Relaxed structures: BiSb3Se3Te3

Films of BiSb3Se3Te3 with (010) faces were cut to different thicknesses. Each has the bulk's composition, and bare surfaces. Indices refer to the conventional cell of the ordered crystal (Cm). The in-plane lattice was held at the bulk's, and all atoms relaxed.

BiSb3Se3Te3 (Cm), relaxed in PBE (VASP):
{"group": "Cm", "cell": {"a": 21.283, "b": 4.229, "c": 7.293, "beta": 95.98}, "sites": [["Bi", "2a", 0.0871, 0, 0.6847], ["Sb", "2a", 0.0989, 0.5, 0.1887], ["Sb", "2a", 0.4061, 0.5, 0.3113], ["Sb", "2a", 0.4073, 0, 0.8061], ["Se", "2a", 0.162, 0.5, 0.8835], ["Se", "2a", 0.3393, 0, 0.1222], ["Se", "2a", 0.4963, 0, 0.5025], ["Te", "2a", 0.1816, 0, 0.377], ["Te", "2a", 0.3216, 0.5, 0.6182], ["Te", "2a", 0.4997, 0.5, 0.0058]]}

The (010) surface of BiSb3Se3Te3 (Cm), 4.2 Å film, relaxed in PBE (VASP):
20
Lattice="7.2926 -0.0058 0 -2.2362 21.1673 0 0 0 15.087" pbc="T T F"
Te 6.146 10.656 5
Bi 1.77 8.771 5.108
Te 4.1 6.936 5.154
Sb 3.267 12.581 5.481
Te 1.009 14.314 5.877
Se 0.423 7.173 6.747
Sb 5.489 8.595 6.883
Se 2.533 10.574 7.03
Sb -0.448 12.36 7.202
Se 4.639 13.845 7.253
Se 5.757 3.261 7.834
Sb 0.67 1.776 7.885
Se 1.415 21.158 8.057
Sb 4.371 19.179 8.204
Se -0.695 17.756 8.34
Te 2.127 3.73 9.21
Sb 4.385 1.997 9.606
Te 2.982 17.52 9.933
Bi 0.652 19.355 9.978
Te 7.264 0.072 10.087

The (010) surface of BiSb3Se3Te3 (Cm), 6.3 Å film, relaxed in PBE (VASP):
30
Lattice="7.2926 -0.0058 0 -2.2362 21.1673 0 0 0 17.1739" pbc="T T F"
Te 3.67 6.828 6.421
Te 5.8 10.452 6.386
Se -0.75 17.915 6.404
Bi 1.354 8.559 6.52
Sb 4.385 19.161 6.514
Se 3.857 0.113 6.629
Sb 1.054 2.283 6.593
Sb 3.271 12.468 6.594
Se 6.252 3.557 6.792
Te 1.212 14.449 7.167
Te 0.2 0.023 8.587
Sb 4.763 1.643 8.587
Te 2.561 3.757 8.587
Se 0.047 7.17 8.587
Sb 4.873 8.446 8.587
Se 2.264 10.449 8.587
Sb -0.421 11.989 8.587
Se 4.569 13.64 8.587
Te 3.119 17.54 8.587
Bi 0.66 19.442 8.587
Te 1.212 14.449 10.007
Se 6.252 3.557 10.382
Se 3.857 0.113 10.545
Sb 1.054 2.283 10.58
Sb 3.271 12.468 10.58
Bi 1.354 8.559 10.654
Sb 4.385 19.161 10.66
Te 3.67 6.828 10.753
Te 5.8 10.452 10.788
Se -0.75 17.915 10.769

The (010) surface of BiSb3Se3Te3 (Cm), 8.3 Å film, relaxed in PBE (VASP):
40
Lattice="7.2926 -0.0058 0 -2.2362 21.1673 0 0 0 19.2609" pbc="T T F"
Te 4.037 7.393 4.684
Bi 1.642 9.156 5.037
Te -1.045 11.135 5.057
Sb 3.417 12.895 5.549
Te 1.268 14.777 5.956
Se 0.314 7.399 6.597
Sb 5.292 8.807 6.737
Se 5.774 2.764 7.032
Se 2.595 10.8 7.06
Sb 0.711 1.341 7.25
Sb -0.231 12.804 7.272
Se 4.775 14.213 7.288
Se 1.393 20.741 7.745
Sb 4.222 18.643 8.051
Se -0.773 17.366 8.197
Te 2.08 3.37 8.595
Sb 4.45 1.731 9.018
Te 4.072 6.771 9.042
Bi 1.588 8.538 9.41
Te 4.984 20.972 9.578
Te 6.102 10.388 9.683
Bi 0.47 19.121 9.851
Sb 3.331 12.315 10.242
Te 2.954 17.355 10.218
Te 0.962 13.953 10.666
Se 0.345 6.783 11.064
Sb 5.34 8.059 11.21
Se 2.511 10.157 11.516
Sb 0.888 2.221 11.988
Se 5.893 3.629 11.973
Sb -0.407 11.924 12.011
Se 3.713 0.216 12.201
Se 4.656 13.348 12.229
Sb 4.174 19.391 12.524
Se -0.804 17.983 12.664
Te 2.386 4.193 13.305
Sb 4.535 2.311 13.712
Te 0.073 0.551 14.204
Bi 0.524 19.74 14.224
Te 2.919 17.976 14.577
